Relaxed structures from a DFT study of Ta on Al's site in AlN (P63mc)

They can include metastable forms and reference structures, such as a clean host or a free molecule. Learned potentials proposed many of the starting structures, and made any amorphous part.

A periodic cell (Al77N78Ta, charge +2), relaxed in r2SCAN:
156
Lattice="10.8748 2.6908 4.9791 6.2141 5.3816 -9.9581 -1.5535 8.0724 9.9581" pbc="T T T"
Al 7.82 6.249 -7.426
N 4.667 6.28 -5.559
N 7.764 6.281 -5.557
N 10.867 6.277 -5.558
Al 4.666 4.482 -4.961
Al 7.766 4.483 -4.954
Al 6.215 7.175 -4.951
Al 9.323 7.176 -4.954
Al 12.414 7.169 -4.963
N 4.665 4.487 -3.067
N 7.772 4.483 -3.059
N 6.218 7.174 -3.064
N 9.326 7.172 -3.06
N 12.427 7.174 -3.063
N 15.534 7.176 -3.076
N 7.77 9.86 -3.068
N 10.875 9.866 -3.072
N 13.982 9.866 -3.077
Al 3.118 3.593 -2.489
Al 6.217 3.586 -2.479
Al 4.664 6.281 -2.476
Al 7.77 6.278 -2.475
Al 10.876 6.274 -2.468
Al 13.973 6.269 -2.476
Al 6.217 8.967 -2.476
Al 9.324 8.967 -2.478
Al 12.416 8.967 -2.476
Al 15.482 8.939 -2.448
N 1.616 0.862 -0.61
N 3.105 3.586 -0.583
N 6.212 3.582 -0.579
N 4.659 6.281 -0.578
N 7.766 6.28 -0.576
N 10.879 6.276 -0.556
N 13.99 6.281 -0.581
N 6.216 8.971 -0.578
N 9.329 8.969 -0.58
N 12.435 8.973 -0.582
N 7.783 11.648 -0.586
N 4.66 11.666 -0.583
N 10.882 11.657 -0.583
N 13.988 11.657 -0.582
Al 3.188 1.811 0.019
Al 1.61 4.543 0.019
Al 4.672 4.492 0.007
Al 7.757 4.489 -0.002
Al 10.878 4.482 0.008
Al 3.115 7.19 0.01
Al 6.213 7.177 0.01
Al 9.315 7.181 -0.001
Al 12.441 7.184 -0.001
Al 4.662 9.856 0.01
Al 7.776 9.854 0.009
Al 10.879 9.868 0.01
Al 13.982 9.87 0.018
Al 6.238 12.48 0.021
Al 9.336 12.547 0.011
Al 12.432 12.551 0.01
N -0.001 1.795 1.891
N 3.107 1.793 1.904
N 1.552 4.485 1.901
N 4.654 4.485 1.904
N 7.752 4.489 1.904
N 3.108 7.177 1.906
N 6.21 7.178 1.909
N 9.309 7.185 1.906
N 12.441 7.185 1.905
N 4.66 9.87 1.906
N 7.763 9.869 1.908
N 10.875 9.865 1.91
N 13.988 9.869 1.911
N 6.213 12.558 1.904
N 9.319 12.557 1.909
N 12.428 12.551 1.909
N 15.539 12.554 1.912
N 10.875 4.484 1.967
Al 9.284 3.566 2.412
Al 10.875 6.322 2.411
Al 3.11 3.591 2.506
Al 6.199 3.584 2.493
Al 1.56 6.291 2.503
Al 4.659 6.28 2.499
Al 7.756 6.285 2.489
Al 3.109 8.969 2.5
Al 6.212 8.971 2.5
Al 9.317 8.984 2.493
Al 12.434 8.984 2.493
Al 4.661 11.652 2.508
Al 7.776 11.654 2.506
Al 10.874 11.659 2.498
Al 13.983 11.661 2.5
Al 9.332 14.344 2.504
Al 12.42 14.338 2.492
N 0 3.581 4.398
N 3.099 3.582 4.397
N 6.194 3.58 4.394
N 9.261 3.553 4.37
N 1.559 6.271 4.397
N 4.661 6.274 4.397
N 7.77 6.276 4.395
N 10.875 6.349 4.37
N 3.113 8.968 4.397
N 6.217 8.972 4.4
N 9.316 8.989 4.396
N 12.43 8.99 4.395
N 4.663 11.664 4.4
N 7.763 11.669 4.402
N 10.867 11.662 4.399
N 13.98 11.669 4.4
N 12.41 14.34 4.395
Ta 10.877 4.485 4.917
Al 1.556 4.483 4.998
Al 4.644 4.485 4.99
Al 7.688 4.503 4.999
Al 3.111 7.175 4.986
Al 6.201 7.183 4.986
Al 9.264 7.234 4.999
Al 1.569 9.868 4.976
Al 4.663 9.867 4.988
Al 7.758 9.882 4.994
Al 10.872 9.879 4.994
Al 12.417 12.546 4.993
Al 9.318 12.558 4.999
Al 13.957 15.171 4.999
N 0.005 7.161 6.883
N 3.11 7.174 6.886
N 6.217 7.174 6.884
N 9.322 7.177 6.882
N 1.57 9.871 6.882
N 4.668 9.868 6.885
N 7.769 9.87 6.893
N 10.877 9.867 6.894
N 9.323 12.555 6.901
N 12.427 12.554 6.893
Al 0.039 8.948 7.39
Al 1.567 6.267 7.472
Al 4.663 6.277 7.477
Al 7.761 6.283 7.485
Al 10.875 6.34 7.509
Al 3.126 8.965 7.469
Al 6.217 8.967 7.476
Al 9.32 8.982 7.482
Al 7.771 11.661 7.49
Al 10.875 11.661 7.488
N 3.126 8.96 9.371
N 6.22 8.962 9.375
N 9.326 8.961 9.378
N 7.77 11.658 9.403
N 10.877 11.658 9.4
Al 9.319 7.171 9.976
Al 4.677 9.861 9.966
Al 7.771 9.85 9.957
Al 10.881 9.851 9.958
N 4.661 9.866 11.866
N 7.766 9.852 11.863
Al 9.324 8.959 12.448

A periodic cell (Al77N78Ta, atomic moments summing to 1.3 μB), relaxed in r2SCAN:
156
Lattice="10.8748 2.6908 4.9791 6.2141 5.3816 -9.9581 -1.5535 8.0724 9.9581" pbc="T T T"
Al 7.765 6.283 -7.47
N 4.659 6.278 -5.565
N 7.767 6.28 -5.561
N 10.869 6.274 -5.551
Al 4.661 4.489 -4.97
Al 7.766 4.492 -4.966
Al 6.213 7.179 -4.983
Al 9.318 7.174 -4.968
Al 12.418 7.171 -4.963
N 4.664 4.487 -3.068
N 7.771 4.486 -3.062
N 6.215 7.178 -3.078
N 9.324 7.172 -3.064
N 12.425 7.173 -3.059
N 15.532 7.165 -3.062
N 7.77 9.858 -3.074
N 10.87 9.868 -3.066
N 13.97 9.867 -3.063
Al 3.11 3.589 -2.48
Al 6.216 3.588 -2.482
Al 4.665 6.281 -2.483
Al 7.764 6.282 -2.484
Al 10.874 6.274 -2.466
Al 13.979 6.276 -2.474
Al 6.216 8.968 -2.482
Al 9.321 8.966 -2.48
Al 12.421 8.969 -2.473
Al 15.54 8.972 -2.494
N 3.105 3.587 -0.576
N 6.217 3.587 -0.582
N 4.666 6.282 -0.58
N 7.766 6.281 -0.586
N 10.879 6.268 -0.555
N 13.985 6.279 -0.581
N 6.218 8.969 -0.579
N 9.329 8.959 -0.582
N 12.43 8.97 -0.578
N 7.799 11.624 -0.581
N 4.666 11.67 -0.574
N 10.884 11.653 -0.577
N 13.984 11.661 -0.577
Al 3.183 1.79 0.029
Al 1.586 4.55 0.027
Al 4.666 4.488 0.009
Al 7.761 4.492 0.004
Al 3.124 7.195 0.013
Al 6.217 7.177 0.012
Al 9.318 7.175 0.004
Al 12.438 7.18 0.006
Al 7.781 9.848 0.013
Al 4.667 9.87 0.014
Al 10.877 9.861 0.013
Al 13.986 9.867 0.007
Al 6.259 12.503 0.03
Al 9.334 12.552 0.012
Al 12.432 12.554 0.012
Al 10.878 4.484 0.059
N 0.001 1.795 1.912
N 3.121 1.797 1.918
N 1.559 4.497 1.915
N 4.655 4.49 1.907
N 7.747 4.492 1.895
N 3.113 7.182 1.912
N 6.215 7.177 1.913
N 9.307 7.188 1.896
N 12.447 7.191 1.896
N 4.664 9.868 1.913
N 7.766 9.869 1.911
N 10.875 9.863 1.913
N 13.991 9.873 1.907
N 6.22 12.55 1.918
N 12.428 12.549 1.911
N 9.323 12.557 1.913
N 15.539 12.56 1.912
N 10.878 4.484 2.014
Al 3.105 3.59 2.504
Al 6.2 3.589 2.504
Al 9.262 3.553 2.478
Al 1.559 6.287 2.505
Al 4.661 6.281 2.503
Al 7.769 6.278 2.5
Al 10.878 6.348 2.477
Al 3.111 8.972 2.503
Al 6.216 8.971 2.504
Al 9.316 8.979 2.506
Al 12.439 8.983 2.501
Al 4.663 11.662 2.506
Al 7.772 11.661 2.51
Al 10.874 11.657 2.504
Al 13.986 11.664 2.501
Al 9.328 14.348 2.51
Al 12.426 14.337 2.507
N 9.121 3.474 4.356
N -0.003 3.593 4.392
N 3.095 3.586 4.402
N 6.165 3.583 4.401
N 1.559 6.281 4.4
N 4.657 6.281 4.403
N 7.769 6.276 4.404
N 10.876 6.509 4.356
N 3.111 8.971 4.399
N 6.215 8.972 4.404
N 9.3 9.009 4.403
N 12.449 9.015 4.4
N 4.662 11.662 4.405
N 7.763 11.671 4.407
N 10.866 11.658 4.403
N 13.989 11.673 4.403
N 12.401 14.314 4.405
Ta 10.876 4.484 4.691
Al 1.547 4.484 4.985
Al 4.635 4.488 4.994
Al 7.695 4.479 5.007
Al 3.107 7.18 4.993
Al 6.209 7.178 4.992
Al 9.289 7.236 5.006
Al 1.564 9.871 4.986
Al 4.662 9.869 4.99
Al 7.756 9.888 5
Al 10.873 9.873 4.994
Al 12.417 12.537 4.998
Al 9.319 12.557 4.999
Al 13.944 15.19 5.008
N 0.009 7.155 6.876
N 3.11 7.177 6.893
N 6.214 7.177 6.89
N 9.313 7.185 6.893
N 1.579 9.874 6.876
N 4.671 9.869 6.886
N 7.769 9.875 6.9
N 10.876 9.869 6.897
N 9.322 12.557 6.901
N 12.425 12.551 6.901
Al 1.564 6.265 7.48
Al 4.663 6.278 7.484
Al 7.767 6.279 7.484
Al 10.874 6.276 7.463
Al 0.065 8.935 7.458
Al 3.126 8.971 7.483
Al 6.218 8.97 7.481
Al 9.322 8.973 7.485
Al 7.771 11.667 7.495
Al 10.87 11.661 7.496
N 0.204 8.858 9.337
N 3.16 8.965 9.38
N 6.229 8.966 9.378
N 9.327 8.969 9.378
N 7.776 11.665 9.406
N 10.872 11.663 9.405
Al 9.323 7.175 9.968
Al 4.689 9.867 9.975
Al 7.776 9.857 9.966
Al 10.879 9.857 9.966
N 7.766 9.844 11.856
N 4.668 9.867 11.875
Al 9.326 8.972 12.459

A periodic cell (Al77N78Ta, charge -2, atomic moments summing to 1.1 μB), relaxed in r2SCAN:
156
Lattice="10.8748 2.6908 4.9791 6.2141 5.3816 -9.9581 -1.5535 8.0724 9.9581" pbc="T T T"
Al 7.762 6.292 -7.657
N 7.79 6.272 -5.61
N 4.633 6.262 -5.527
N 10.925 6.257 -5.525
Al 6.233 7.171 -5.054
Al 4.661 4.477 -4.97
Al 9.329 7.162 -5.025
Al 12.47 7.178 -4.974
N 4.671 4.478 -3.077
N 7.772 4.482 -3.101
N 6.223 7.176 -3.113
N 9.328 7.178 -3.1
N 12.44 7.18 -3.076
N 7.777 9.879 -3.059
N 10.874 9.874 -3.066
N 13.957 9.861 -3.075
N 15.546 7.163 -3.045
Al 3.12 3.57 -2.491
Al 6.224 3.582 -2.497
Al 4.68 6.275 -2.507
Al 7.771 6.279 -2.526
Al 10.88 6.286 -2.517
Al 13.993 6.279 -2.501
Al 6.224 8.962 -2.504
Al 9.322 8.968 -2.495
Al 12.423 8.971 -2.483
Al 15.506 8.966 -2.45
N 3.155 3.586 -0.606
N 6.233 3.581 -0.594
N 4.687 6.275 -0.601
N 7.778 6.275 -0.617
N 10.88 6.287 -0.619
N 13.984 6.284 -0.613
N 6.233 8.955 -0.596
N 9.33 8.967 -0.593
N 12.425 8.969 -0.584
N 4.689 11.621 -0.606
N 7.77 11.654 -0.552
N 10.878 11.66 -0.572
N 13.983 11.655 -0.58
Al 10.863 4.494 -0.052
Al 1.565 4.403 0.029
Al 4.678 4.479 -0.004
Al 7.774 4.486 -0.014
Al 3.126 7.152 -0.007
Al 6.231 7.17 -0.006
Al 9.324 7.173 -0.018
Al 12.435 7.171 -0.01
Al 4.682 9.856 -0.004
Al 7.776 9.866 0.009
Al 10.876 9.863 0.01
Al 13.978 9.861 0.02
Al 9.315 12.565 0.026
Al 12.433 12.556 0.014
Al 3.061 1.79 0.104
Al 6.199 12.6 0.097
N 10.861 4.492 1.833
N 1.57 4.485 1.933
N 4.681 4.5 1.9
N 7.767 4.491 1.877
N 3.126 7.167 1.891
N 6.227 7.177 1.898
N 9.322 7.168 1.874
N 12.442 7.162 1.882
N 4.671 9.849 1.896
N 7.798 9.837 1.909
N 10.893 9.85 1.913
N 13.983 9.859 1.916
N 9.354 12.543 1.931
N 15.536 12.549 1.905
N 12.447 12.553 1.914
N 3.246 1.823 2.019
N 6.259 12.439 2.011
N -0.104 1.855 2.121
Al 3.135 3.594 2.524
Al 6.224 3.587 2.496
Al 9.318 3.591 2.482
Al 1.577 6.27 2.479
Al 4.678 6.281 2.494
Al 7.777 6.274 2.488
Al 10.875 6.277 2.479
Al 9.339 8.947 2.498
Al 12.443 8.94 2.512
Al 3.129 8.954 2.475
Al 6.23 8.971 2.492
Al 4.675 11.641 2.52
Al 7.81 11.623 2.532
Al 10.901 11.645 2.505
Al 13.996 11.651 2.503
Al 9.388 14.34 2.539
Al 12.475 14.353 2.517
N 9.22 3.554 4.345
N 10.856 6.378 4.341
N 0.006 3.628 4.43
N 3.113 3.605 4.422
N 6.199 3.591 4.394
N 1.58 6.28 4.371
N 4.666 6.283 4.398
N 7.762 6.282 4.389
N 12.454 8.939 4.408
N 3.131 8.956 4.366
N 6.221 8.967 4.396
N 9.322 8.975 4.395
N 4.656 11.643 4.417
N 7.806 11.646 4.428
N 10.905 11.639 4.405
N 14 11.641 4.398
N 12.472 14.339 4.414
Al 1.59 9.876 4.92
Al 6.228 12.569 4.934
Ta 11.229 4.283 4.971
Al 1.563 4.498 4.999
Al 4.664 4.487 4.993
Al 7.768 4.48 4.981
Al 3.112 7.178 4.991
Al 6.22 7.174 4.988
Al 9.328 7.17 4.978
Al 10.898 9.835 4.98
Al 4.666 9.857 4.994
Al 7.776 9.859 4.987
Al 9.354 12.541 4.996
Al 12.456 12.55 4.985
Al 14.06 15.28 5.01
N 0.008 7.119 6.78
N 1.606 9.888 6.781
N 3.104 7.183 6.895
N 6.216 7.17 6.889
N 9.313 7.192 6.877
N 4.663 9.852 6.893
N 7.762 9.862 6.88
N 10.885 9.858 6.885
N 9.335 12.549 6.893
N 12.441 12.546 6.887
Al 0.036 8.948 7.206
Al 7.763 11.658 7.445
Al 1.541 6.294 7.504
Al 4.658 6.283 7.486
Al 7.78 6.268 7.474
Al 10.866 6.308 7.508
Al 3.089 8.978 7.506
Al 6.215 8.962 7.479
Al 9.316 8.968 7.454
Al 10.888 11.652 7.464
N 0.247 8.827 8.985
N 9.312 8.961 9.342
N 7.766 11.654 9.341
N 3.117 8.979 9.409
N 6.222 8.964 9.375
N 10.884 11.654 9.367
Al 10.882 9.829 9.899
Al 9.32 7.177 9.97
Al 4.669 9.863 9.979
Al 7.776 9.865 9.951
N 7.796 9.865 11.842
N 4.718 9.862 11.878
Al 9.346 8.967 12.447

A periodic cell (Al77N78Ta, charge -1, atomic moments summing to 1.8 μB), relaxed in r2SCAN:
156
Lattice="10.8748 2.6908 4.9791 6.2141 5.3816 -9.9581 -1.5535 8.0724 9.9581" pbc="T T T"
Al 7.761 6.292 -7.482
N 4.643 6.276 -5.556
N 7.768 6.279 -5.562
N 10.875 6.272 -5.554
Al 4.659 4.488 -4.976
Al 7.761 4.497 -4.972
Al 6.208 7.181 -4.999
Al 9.319 7.173 -4.979
Al 12.422 7.174 -4.97
N 4.672 4.49 -3.085
N 7.772 4.487 -3.069
N 6.215 7.178 -3.089
N 9.326 7.172 -3.072
N 12.424 7.176 -3.066
N 15.527 7.162 -3.066
N 7.768 9.859 -3.081
N 10.865 9.874 -3.07
N 13.959 9.87 -3.064
Al 3.113 3.593 -2.485
Al 6.215 3.592 -2.481
Al 4.664 6.28 -2.49
Al 7.764 6.283 -2.495
Al 10.875 6.273 -2.476
Al 13.978 6.274 -2.485
Al 6.214 8.967 -2.493
Al 9.319 8.968 -2.489
Al 12.415 8.973 -2.48
Al 15.516 8.965 -2.482
N 3.18 3.63 -0.611
N 6.237 3.593 -0.582
N 4.677 6.294 -0.588
N 7.767 6.28 -0.596
N 10.878 6.268 -0.569
N 13.983 6.279 -0.593
N 6.218 8.965 -0.588
N 9.333 8.957 -0.592
N 12.423 8.973 -0.586
N 4.657 11.643 -0.58
N 7.809 11.596 -0.585
N 10.876 11.662 -0.574
N 13.977 11.661 -0.576
Al 3.065 1.834 0.021
Al 1.562 4.421 0.019
Al 4.69 4.502 0.005
Al 7.773 4.492 0.009
Al 3.113 7.171 0.007
Al 6.22 7.178 0.007
Al 9.317 7.174 -0.007
Al 12.437 7.181 -0.001
Al 7.784 9.836 0.01
Al 4.659 9.855 0.006
Al 10.873 9.865 0.012
Al 13.975 9.866 0.013
Al 6.257 12.464 0.015
Al 9.316 12.573 0.008
Al 12.426 12.558 0.014
Al 10.881 4.485 0.054
N 3.126 1.796 1.933
N 1.559 4.501 1.93
N 4.662 4.494 1.909
N 7.761 4.494 1.902
N 3.112 7.181 1.907
N 6.212 7.18 1.908
N 9.294 7.194 1.873
N 12.447 7.191 1.88
N 4.659 9.865 1.906
N 7.761 9.867 1.908
N 10.873 9.861 1.913
N 13.98 9.867 1.911
N 6.215 12.546 1.909
N 9.322 12.556 1.913
N 12.424 12.552 1.912
N 15.531 12.553 1.909
N -0.031 1.784 1.99
N 10.883 4.487 1.992
Al 3.102 3.588 2.498
Al 6.209 3.593 2.505
Al 9.29 3.571 2.513
Al 1.556 6.283 2.493
Al 4.658 6.283 2.5
Al 7.768 6.283 2.499
Al 10.872 6.349 2.471
Al 3.108 8.968 2.495
Al 6.211 8.972 2.501
Al 9.313 8.976 2.508
Al 12.431 8.966 2.521
Al 4.659 11.663 2.496
Al 7.768 11.664 2.503
Al 10.87 11.655 2.503
Al 13.979 11.658 2.5
Al 12.429 14.345 2.508
Al 9.326 14.352 2.501
N 10.793 6.584 4.303
N 9.174 3.507 4.38
N -0.008 3.602 4.395
N 3.099 3.589 4.402
N 6.174 3.588 4.402
N 1.557 6.284 4.393
N 4.649 6.285 4.401
N 7.742 6.285 4.4
N 3.11 8.972 4.39
N 6.204 8.978 4.402
N 9.277 9.034 4.403
N 12.449 8.973 4.413
N 10.87 11.65 4.402
N 4.659 11.663 4.396
N 7.758 11.68 4.401
N 13.98 11.658 4.4
N 12.41 14.321 4.405
Ta 11.024 4.56 4.79
Al 1.546 4.486 4.976
Al 4.639 4.49 4.99
Al 7.725 4.482 4.999
Al 3.099 7.184 4.992
Al 6.196 7.182 4.992
Al 9.255 7.254 4.999
Al 10.879 9.849 4.988
Al 1.562 9.872 4.976
Al 4.653 9.874 4.992
Al 7.742 9.901 4.998
Al 12.419 12.539 4.991
Al 9.322 12.555 4.99
Al 13.96 15.218 4.998
N 0.003 7.141 6.851
N 3.104 7.183 6.893
N 6.206 7.182 6.892
N 9.301 7.187 6.891
N 1.578 9.878 6.857
N 4.661 9.871 6.888
N 7.759 9.879 6.898
N 10.869 9.867 6.895
N 12.422 12.548 6.893
N 9.322 12.555 6.892
Al 0.064 8.929 7.442
Al 1.557 6.267 7.478
Al 4.655 6.283 7.487
Al 7.761 6.278 7.483
Al 10.873 6.276 7.457
Al 3.107 8.98 7.503
Al 6.209 8.975 7.485
Al 9.315 8.972 7.48
Al 7.769 11.669 7.492
Al 10.869 11.656 7.487
N 0.233 8.749 9.273
N 3.13 8.991 9.395
N 6.222 8.97 9.381
N 9.314 8.969 9.372
N 7.781 11.667 9.398
N 10.871 11.661 9.393
Al 9.318 7.175 9.965
Al 4.668 9.874 9.976
Al 7.771 9.865 9.971
Al 10.874 9.852 9.951
N 4.671 9.871 11.878
N 7.768 9.856 11.864
Al 9.325 8.968 12.455

A periodic cell (Al77N78Ta, charge +1, atomic moments summing to 0.7 μB), relaxed in r2SCAN:
156
Lattice="10.8748 2.6908 4.9791 6.2141 5.3816 -9.9581 -1.5535 8.0724 9.9581" pbc="T T T"
Al 7.791 6.258 -7.438
N 4.661 6.279 -5.558
N 7.767 6.278 -5.553
N 10.869 6.272 -5.549
Al 4.665 4.486 -4.964
Al 7.769 4.484 -4.957
Al 6.214 7.177 -4.966
Al 9.322 7.175 -4.959
Al 12.413 7.171 -4.96
N 4.665 4.488 -3.067
N 7.77 4.485 -3.058
N 6.214 7.178 -3.071
N 9.322 7.172 -3.06
N 12.425 7.173 -3.058
N 15.531 7.168 -3.074
N 7.769 9.86 -3.073
N 10.872 9.866 -3.068
N 13.977 9.864 -3.065
Al 3.117 3.593 -2.485
Al 6.216 3.587 -2.479
Al 4.664 6.283 -2.478
Al 7.764 6.281 -2.477
Al 10.871 6.275 -2.464
Al 13.976 6.273 -2.473
Al 15.518 8.949 -2.466
Al 6.216 8.969 -2.478
Al 9.322 8.967 -2.479
Al 12.418 8.967 -2.471
N 1.71 0.843 -0.61
N 3.106 3.59 -0.581
N 6.214 3.588 -0.58
N 4.663 6.284 -0.579
N 7.764 6.281 -0.58
N 10.878 6.27 -0.551
N 13.988 6.28 -0.579
N 6.216 8.975 -0.578
N 9.326 8.964 -0.582
N 12.431 8.97 -0.577
N 7.794 11.641 -0.585
N 4.664 11.681 -0.579
N 10.883 11.654 -0.579
N 13.984 11.66 -0.578
Al 3.206 1.813 0.031
Al 1.58 4.534 0.017
Al 4.668 4.495 0.01
Al 7.759 4.492 0.003
Al 10.878 4.483 0.04
Al 3.116 7.189 0.013
Al 6.214 7.181 0.012
Al 9.314 7.179 0.002
Al 12.439 7.181 0.004
Al 4.664 9.867 0.014
Al 7.778 9.854 0.011
Al 10.876 9.863 0.011
Al 13.982 9.87 0.013
Al 6.257 12.493 0.023
Al 9.339 12.551 0.013
Al 12.43 12.553 0.011
N 0.005 1.77 1.909
N 3.116 1.791 1.915
N 1.553 4.483 1.904
N 4.653 4.488 1.907
N 7.747 4.49 1.902
N 3.108 7.178 1.911
N 6.212 7.179 1.912
N 9.308 7.186 1.899
N 12.447 7.188 1.901
N 4.662 9.871 1.911
N 7.767 9.869 1.909
N 10.876 9.864 1.911
N 13.989 9.873 1.91
N 6.223 12.55 1.907
N 9.325 12.555 1.912
N 12.428 12.55 1.91
N 15.539 12.559 1.912
N 10.878 4.481 2.007
Al 9.267 3.557 2.442
Al 10.877 6.34 2.445
Al 3.107 3.589 2.506
Al 6.196 3.585 2.499
Al 1.558 6.283 2.501
Al 4.659 6.282 2.5
Al 7.761 6.284 2.493
Al 3.11 8.97 2.501
Al 6.216 8.973 2.5
Al 9.318 8.981 2.5
Al 12.437 8.985 2.498
Al 4.663 11.659 2.506
Al 7.779 11.655 2.511
Al 10.876 11.656 2.506
Al 13.985 11.663 2.502
Al 9.331 14.343 2.514
Al 12.42 14.335 2.502
N 10.87 6.404 4.346
N 9.17 3.541 4.363
N -0.002 3.585 4.392
N 3.096 3.583 4.4
N 6.174 3.582 4.399
N 1.557 6.275 4.398
N 4.658 6.28 4.399
N 7.765 6.282 4.398
N 3.112 8.97 4.398
N 6.215 8.974 4.4
N 9.311 8.993 4.4
N 12.438 8.995 4.397
N 4.662 11.664 4.401
N 7.766 11.666 4.407
N 10.869 11.659 4.405
N 13.986 11.672 4.403
N 12.407 14.332 4.402
Ta 10.887 4.428 4.815
Al 1.55 4.481 4.988
Al 4.636 4.489 4.993
Al 7.675 4.503 5.008
Al 3.107 7.177 4.989
Al 6.204 7.185 4.99
Al 9.29 7.223 4.997
Al 1.569 9.87 4.983
Al 4.664 9.869 4.989
Al 7.761 9.88 4.998
Al 10.874 9.873 4.994
Al 12.419 12.543 4.998
Al 9.32 12.554 5.004
Al 13.947 15.192 5
N 0.01 7.158 6.884
N 3.112 7.176 6.889
N 6.217 7.175 6.888
N 9.321 7.17 6.884
N 1.577 9.872 6.882
N 4.671 9.869 6.886
N 7.772 9.869 6.899
N 10.876 9.865 6.897
N 9.322 12.555 6.908
N 12.425 12.553 6.9
Al 0.06 8.938 7.418
Al 1.57 6.264 7.474
Al 4.665 6.277 7.481
Al 7.764 6.28 7.486
Al 10.876 6.286 7.476
Al 3.13 8.967 7.477
Al 6.219 8.969 7.48
Al 9.323 8.968 7.483
Al 7.769 11.661 7.495
Al 10.873 11.657 7.494
N 3.15 8.964 9.377
N 6.227 8.965 9.378
N 9.327 8.964 9.38
N 7.775 11.662 9.409
N 10.874 11.661 9.408
Al 9.321 7.171 9.97
Al 4.688 9.868 9.972
Al 7.774 9.854 9.963
Al 10.88 9.853 9.962
N 7.765 9.848 11.865
N 4.663 9.865 11.872
Al 9.325 8.966 12.453

A periodic cell (Al31N32Ta, charge -2, atomic moments summing to 1.2 μB), relaxed in r2SCAN:
64
Lattice="7.7677 2.6908 -4.9791 -1.5535 8.0724 -4.9791 7.7677 2.6908 4.9791" pbc="T T T"
N 4.66 9.829 -8.001
N 7.79 9.868 -8.021
Al 3.1 8.978 -7.444
Al 6.235 8.957 -7.428
N 4.562 6.35 -5.622
N 7.864 6.401 -5.647
N 3.124 9 -5.562
N 9.363 8.983 -5.562
N 10.906 11.648 -5.552
N 6.251 8.912 -5.547
Ta 7.427 4.338 -5.01
Al 3.073 7.219 -4.976
Al 9.351 7.195 -4.959
Al 4.705 9.834 -5.037
Al 7.785 9.839 -4.974
Al 10.886 9.881 -4.965
Al 4.756 4.599 -4.879
Al 6.233 6.979 -4.933
Al -0.036 7.239 -4.949
Al 12.47 12.542 -4.934
N 12.412 7.218 -3.158
N 4.686 9.829 -3.159
N 1.566 4.508 -3.091
N 3.113 7.202 -3.071
N 9.343 7.206 -3.054
N 7.779 9.873 -3.079
N 10.857 9.888 -3.082
N 13.985 9.87 -3.09
N 4.575 4.513 -2.952
N 10.925 4.509 -3.045
N 6.227 7.192 -3.027
N 7.871 4.525 -2.864
Al 6.238 3.636 -2.578
Al 0.023 3.615 -2.513
Al 3.075 3.589 -2.452
Al 1.577 6.283 -2.476
Al 4.667 6.304 -2.465
Al 7.791 6.305 -2.454
Al 10.911 6.312 -2.456
Al 3.151 8.991 -2.472
Al 6.227 8.981 -2.498
Al 9.322 8.992 -2.459
Al 12.415 8.992 -2.505
Al 9.379 3.592 -2.45
N 13.746 6.09 -0.889
N 1.725 0.881 -0.634
N 3.115 3.595 -0.565
N 6.236 3.585 -0.585
N 9.386 3.574 -0.55
N 4.675 6.309 -0.577
N 7.799 6.308 -0.552
N 10.91 6.325 -0.557
N 6.232 8.95 -0.603
N 9.297 8.992 -0.567
Al 4.67 4.5 -0.064
Al 7.808 4.488 -0.057
Al 3.14 1.817 0.026
Al 10.925 4.52 0.004
Al 6.236 7.184 0
Al 9.354 7.206 0.008
N 7.787 4.492 1.882
N 10.896 4.51 1.892
Al 6.184 3.565 2.282
Al 9.36 3.597 2.492

A periodic cell (Al31N32Ta, charge +2), relaxed in HSE06:
64
Lattice="7.7677 2.6908 -4.9791 -1.5535 8.0724 -4.9791 7.7677 2.6908 4.9791" pbc="T T T"
N 4.66 9.873 -8.053
N 7.767 9.87 -8.053
Al 3.109 8.959 -7.463
Al 6.212 8.973 -7.459
N 4.67 6.272 -5.559
N 7.767 6.332 -5.577
N 3.123 8.963 -5.566
N 6.216 8.983 -5.565
N 9.32 8.981 -5.567
N 10.863 11.654 -5.567
Al 4.588 4.501 -4.956
Ta 7.77 4.486 -5.025
Al 3.108 7.175 -4.972
Al 6.163 7.228 -4.956
Al 9.368 7.228 -4.958
Al 4.665 9.863 -4.973
Al 7.768 9.862 -4.971
Al 10.87 9.868 -4.97
Al 12.405 12.489 -4.958
N 1.557 4.49 -3.075
N 4.659 4.485 -3.07
N 7.763 4.486 -3.085
N 10.871 4.482 -3.074
N 3.108 7.174 -3.078
N 6.213 7.175 -3.07
N 9.314 7.172 -3.073
N 12.414 7.179 -3.074
N 4.657 9.859 -3.075
N 7.769 9.856 -3.072
N 10.875 9.866 -3.073
N 13.972 9.876 -3.074
Al 3.101 3.586 -2.482
Al 1.564 6.282 -2.484
Al 4.652 6.283 -2.477
Al 10.87 6.276 -2.481
Al 3.109 8.957 -2.485
Al 6.212 8.975 -2.482
Al 9.33 8.972 -2.484
Al 12.423 8.972 -2.486
Al 6.162 3.562 -2.442
Al 9.368 3.56 -2.443
Al 7.764 6.334 -2.443
N 1.6 0.868 -0.6
N 3.102 3.585 -0.581
N 6.212 3.593 -0.563
N 9.313 3.592 -0.564
N 4.654 6.282 -0.583
N 7.762 6.276 -0.563
N 10.862 6.269 -0.586
N 13.936 6.252 -0.598
N 6.213 8.975 -0.58
N 9.335 8.957 -0.587
Al 3.178 1.809 0.02
Al 4.652 4.501 0.006
Al 7.763 4.486 0.024
Al 10.879 4.485 0.007
Al 6.197 7.174 0.006
Al 9.325 7.172 0.006
Al 7.79 9.795 0.02
N 10.883 4.488 1.906
N 7.764 4.486 1.969
Al 6.176 3.569 2.424
Al 9.355 3.567 2.423
Al 7.765 6.319 2.424
